Crystal record: LiCaCoF6 (Cc)

The starting structure is Materials Project mp-555143.

Method
VASP relaxed the atoms and the lattice in PBE+U, with PBE PAW potentials (Li_sv, F, Ca_pv, Co), a 520 eV cutoff, Gaussian smearing of 0.05 eV, U = 3.32 eV on Co d and 5×5×2 k-points along the computed cell's own vectors. r2SCAN was run once at that geometry, with no U, from the same starting spins. The spins are collinear and spin–orbit coupling is left out, so no moment has an orbital part. An atom's moment is the part within a sphere round it, so the atoms' moments needn't add up to the cell's. In a test, such moments on V to Ni lay typically 0.2 to 0.4 μB from measured ordered moments. In a test, a search of spin orders like the one below ended with antiparallel spins for three in four known antiferromagnets, and with parallel ones for seven in eight ferromagnets.

Computing times, on virtual CPUs of a shared Intel Xeon server
Method | k-points | Work | Runs | Total CPU time
PBE+U (VASP) | 5×5×2 | 1 cell of 18 atoms, relaxed | 21 | 14 h
r2SCAN (VASP) | 5×5×2 | 1 cell of 18 atoms, fixed geometry | 1 | 1.8 h
A total includes any relaxation, mostly from another method's geometry, and further runs for band edges, spin states, other properties or references, whose cells and meshes can differ.

The PBE+U formation energy is against the pure elements, each relaxed by the same method but with no U on Co. It includes the fitted corrections of Wang et al. (2021) that the Materials Project uses: −0.462 eV for each F and −1.638 eV for each Co. In a test on known compounds, such values lay typically 0.05 eV per atom from measured enthalpies, and over 0.18 in one case of ten. It doesn't show whether the crystal is stable against other compounds.

Results
Property | Method and value
Net spin moment of the 18-atom cell | PBE+U gives 8.00 μB, r2SCAN gives 7.99 μB
Formation energy | PBE+U gives −3.137 eV/atom
Volume | PBE+U gives 12.64 Å³ per atom

In PBE+U the state given has parallel spins, and a gap at the computed k-points. Its spins started with sizes of 4 μB on Co. The crystal was first relaxed from a start with parallel spins, and one other pattern of signs was then tried at that geometry. The first state was taken further. The other had antiparallel spins that cancel, and lay 1 meV per atom of Co above it. So small a difference leaves the true order open. The same was done from low starting moments on Co, which ended 30 meV per atom higher, with no moment on Co. While the symmetry was kept, the lowest of these states had partly filled d levels and no gap. So it was relaxed again with no symmetry, which lets the d orbitals fill otherwise. That lowered it by 63 meV per atom, and gave the structure and values here. The orders weren't compared again. Any distortions of under 0.02 Å were then averaged out. The crystal started in the space group P-31c and ended in Cc. That change may belong to this one state at 0 K, and need not be seen in a sample.

Structure
The crystal is monoclinic (Cc). Its 18-atom cell in JSON:
{"lattice_angstrom": [[5.182, 0.0, -0.0112], [-2.591, 4.4379, 0.0056], [-0.0215, 0.0, 9.8918]], "species": ["Li", "Li", "F", "F", "F", "F", "F", "F", "F", "F", "F", "F", "F", "F", "Ca", "Ca", "Co", "Co"], "fractional": [[0.3197, 0.6551, 0.2493], [0.6622, 0.34, 0.7493], [0.6522, 0.021, 0.3579], [0.0261, 0.3728, 0.6404], [0.6287, 0.9741, 0.8579], [0.0116, 0.649, 0.859], [0.3482, 0.361, 0.8604], [0.9812, 0.3395, 0.1389], [0.6392, 0.6556, 0.6389], [0.3578, 0.0039, 0.1382], [0.9847, 0.6341, 0.3604], [0.3602, 0.3461, 0.359], [0.3515, 0.9912, 0.6382], [0.6508, 0.6223, 0.1404], [0.0035, 0.9972, 0.999], [0.0039, 0.9979, 0.499], [0.6647, 0.3284, 0.2491], [0.3338, 0.6667, 0.7491]]}

Spin moments in μB, in the same order of atoms:
PBE+U: 0.00 0.00 0.14 0.14 0.14 0.09 0.10 0.10 0.10 0.09 0.10 0.09 0.09 0.14 0.02 0.02 3.28 3.28
r2SCAN: 0.00 0.00 0.15 0.15 0.15 0.09 0.10 0.10 0.10 0.09 0.10 0.09 0.09 0.15 0.02 0.02 3.25 3.25